Relaxed structures: Pd2S3

One point defect at a time was put into Pd2S3: Pd vacancy; H interstitial. The perfect cell has 30 atoms. Its lattice was held, and the atoms relaxed.

Pd2S3 (Pmmn), relaxed in r2SCAN+D3(BJ):
{"group": "Pmmn", "origin": 2, "cell": {"a": 5.709, "b": 5.793, "c": 6.369}, "sites": [["Pd", "4c", 0, 0, 0], ["S", "2a", 0.25, 0.25, 0.2008], ["S", "4e", 0.25, 0.0705, 0.7177]]}

A neutral Pd vacancy in Pd2S3 (Pmmn), 30-atom cell, relaxed in r2SCAN+D3(BJ):
{"group": "P-1", "cell": {"a": 8.134, "b": 8.553, "c": 10.331, "alpha": 84.82, "beta": 89.34, "gamma": 62.06}, "sites": [["Pd", "1a", 0, 0, 0], ["Pd", "1d", 0.5, 0, 0], ["Pd", "1g", 0, 0.5, 0.5], ["Pd", "2i", 0.1647, 0.6699, 0.3361], ["Pd", "2i", 0.173, 0.1659, 0.829], ["Pd", "2i", 0.3286, 0.8363, 0.1682], ["Pd", "2i", 0.3425, 0.3397, 0.6572], ["S", "2i", 0.0222, 0.4656, 0.7314], ["S", "2i", 0.0373, 0.2491, 0.0294], ["S", "2i", 0.0642, 0.2028, 0.5092], ["S", "2i", 0.2733, 0.1306, 0.1522], ["S", "2i", 0.3048, 0.087, 0.6274], ["S", "2i", 0.3174, 0.8659, 0.9316], ["S", "2i", 0.3446, 0.8004, 0.3984], ["S", "2i", 0.3622, 0.5842, 0.7107], ["S", "2i", 0.3909, 0.5357, 0.1864]]}

A neutral Pd vacancy in Pd2S3 (Pmmn), 30-atom cell, relaxed in rVV10:
{"group": "P-1", "cell": {"a": 8.29, "b": 8.633, "c": 10.463, "alpha": 85.57, "beta": 89.23, "gamma": 61.84}, "sites": [["Pd", "1a", 0, 0, 0], ["Pd", "1d", 0.5, 0, 0], ["Pd", "1g", 0, 0.5, 0.5], ["Pd", "2i", 0.1647, 0.6696, 0.3368], ["Pd", "2i", 0.1735, 0.1662, 0.829], ["Pd", "2i", 0.3287, 0.8364, 0.1684], ["Pd", "2i", 0.3428, 0.3406, 0.6565], ["S", "2i", 0.0214, 0.4677, 0.7324], ["S", "2i", 0.0363, 0.2516, 0.0308], ["S", "2i", 0.0666, 0.1997, 0.5077], ["S", "2i", 0.2717, 0.1334, 0.1534], ["S", "2i", 0.3064, 0.0849, 0.6259], ["S", "2i", 0.3181, 0.8638, 0.9306], ["S", "2i", 0.3436, 0.8018, 0.3997], ["S", "2i", 0.3618, 0.5878, 0.7108], ["S", "2i", 0.3927, 0.5324, 0.186]]}

A neutral H interstitial in Pd2S3 (Pmmn), 30-atom cell, relaxed in r2SCAN+D3(BJ):
31
Lattice="5.7091 -5.7933 0 -5.7091 0 -6.3692 5.7091 5.7933 -6.3692" pbc="T T T"
Pd 4.271 1.444 -12.677
Pd 1.414 4.341 -12.681
S 5.706 0.001 -11.398
S 2.85 1.848 -10.87
S 2.839 3.928 -10.874
S 5.654 -0.989 -8.158
S -0.045 0.987 -8.16
S -0.011 -1.078 -8.116
S 5.685 1.075 -8.114
S 2.853 -2.896 -7.589
S 2.856 2.908 -7.598
Pd 1.424 -4.346 -6.31
Pd -1.443 -1.47 -6.307
Pd 1.425 -1.453 -6.303
Pd 7.084 -1.45 -6.298
Pd 4.271 -1.431 -6.31
Pd -1.431 1.43 -6.314
Pd 7.125 1.446 -6.306
Pd 1.38 1.458 -6.298
Pd 4.252 1.466 -6.302
Pd 4.261 4.356 -6.307
H 0.454 2.898 -6.012
S -0.022 -0.042 -5.019
S 5.677 0.042 -5.015
S 2.851 -3.94 -4.504
S 2.855 -1.862 -4.496
S 8.58 -1.844 -4.476
S 2.868 1.871 -4.47
S 5.699 -4.751 -1.742
S -0.016 -1.038 -1.74
S 2.835 -2.908 -1.223

A neutral H interstitial in Pd2S3 (Pmmn), 30-atom cell, relaxed in rVV10:
31
Lattice="5.8116 -5.9114 0 -5.8116 0 -6.3839 5.8116 5.9114 -6.3839" pbc="T T T"
Pd 4.356 1.467 -12.709
Pd 1.449 4.424 -12.71
S 5.804 -0.017 -11.406
S 2.912 1.892 -10.872
S 2.909 4.01 -10.877
S 0.026 -1.103 -8.155
S 5.801 -0.987 -8.24
S -0.001 1.002 -8.178
S 5.797 1.107 -8.163
S 2.914 -2.984 -7.628
S 2.894 2.95 -7.632
Pd 1.458 -4.456 -6.327
Pd -1.441 -1.504 -6.323
Pd 1.492 -1.496 -6.316
Pd 4.412 -1.511 -6.313
Pd 7.211 -1.487 -6.314
Pd -1.439 1.444 -6.317
Pd 1.427 1.478 -6.309
Pd 4.331 1.485 -6.318
Pd 7.264 1.488 -6.321
Pd 4.327 4.435 -6.32
H 5.858 -2.675 -6.045
S 0.017 -0.048 -5.009
S 5.797 0.07 -5.008
S 2.899 -4.05 -4.479
S 2.922 -1.935 -4.468
S 8.713 -1.901 -4.463
S 2.895 1.896 -4.466
S 5.809 -4.867 -1.772
S -0.017 -1.075 -1.765
S 2.906 -2.964 -1.248
